Orthorhombic Mo3WIr2Cu2 from first principles

This crystal was built from W2IrCo (I4/mmm) by replacing Co by Cu, then replacing 75% of the W by Mo in an ordered pattern.

How was it computed?
Our DFT code relaxed the cell in r2SCAN, with our DFT code's soft PAW datasets, plane waves to 500 eV, Gaussian smearing of 0.1 eV. A copy was also relaxed with the hybrid HSE06 (our DFT code) and PBEsol (our DFT code).

Computing times, on virtual CPUs of a shared AMD EPYC server
Method | k-points | One run
r2SCAN (our DFT code) | 9×9×8 | 2.5 min on 1 CPU
PBEsol (our DFT code) | 9×9×8 | 91 s on 1 CPU
TM (VASP) | 9×9×8 | not given
r2SCAN+SOC (our DFT code) | 9×9×8 | 1.9 min on 4 CPUs
HSE06 (our DFT code) | 7×7×7 | 73 s on 8 CPUs
RPA@r2SCAN (VASP) | n/a | not given
One run is the wall time to compute the 8-atom cell from scratch, at fixed geometry with those k-points, plus any analysis of its bands, orbitals and charges, which differs between methods. The RPA's time for a cell covers about twenty starts of its program, on the primitive cell and several k-meshes, which count as one run.

HSE06 tends to make a metal's bands too wide and its moments too large, so a GGA is often nearer to measurement. The density of states is a broadened average over interpolated bands, and can be 20% or more from the value at the Fermi level itself.

What does the calculation predict?
Property | r2SCAN | HSE06 | PBEsol
Formation energy (eV/atom) | 0.085 | 0.146 | 0.073
Volume per atom (Å³) | 14.23 | 14.10 | 14.03
Bulk modulus (GPa) | n/a | n/a | 284
Density of states within 0.4 eV of E_F (states/eV per atom) | 0.91 | 0.68 | 0.95
Shear modulus (GPa) | n/a | n/a | 81

It has no band gap in r2SCAN, and the states at the Fermi level are mainly Mo d and Ir d. It has none in HSE06 either.

What is known of its stability?
At 0 K, r2SCAN finds it unstable, with imaginary vibration at the zone centre (down to 28i cm⁻¹), though PBEsol finds no imaginary vibration at the zone centre. In r2SCAN it is unstable against its elements. The RPA's numerical error is about 5 meV per atom in a crystal with a clear gap and 15 in one without, or at times three times that, so it doesn't resolve smaller differences. Between two structures, the frozen 4f shell of W can add up to 5 meV per atom for each 1% by which their volumes differ. In RPA@r2SCAN (VASP), at the r2SCAN geometry, this crystal's formation energy from the elements is 0.098 eV/atom, and its energy of mixing from W2IrCu and Mo2IrCu in the I4/mmm structure is −3.3 meV/atom.

Where are the atoms?
data_Mo3WIr2Cu2
_symmetry_space_group_name_H-M 'C222'
_symmetry_Int_Tables_number 21
_cell_length_a 5.266
_cell_length_b 8.202
_cell_length_c 5.272
_cell_angle_alpha 90
_cell_angle_beta 90
_cell_angle_gamma 90
loop_
_atom_site_label
_atom_site_fract_x
_atom_site_fract_y
_atom_site_fract_z
Cu1 0.25 0.75 0.249
Mo1 0 0.5 0.5
Mo2 0 0 0
W1 0 0 0.5
Mo3 0 0.5 0
Ir1 0.25 0.25 0.2512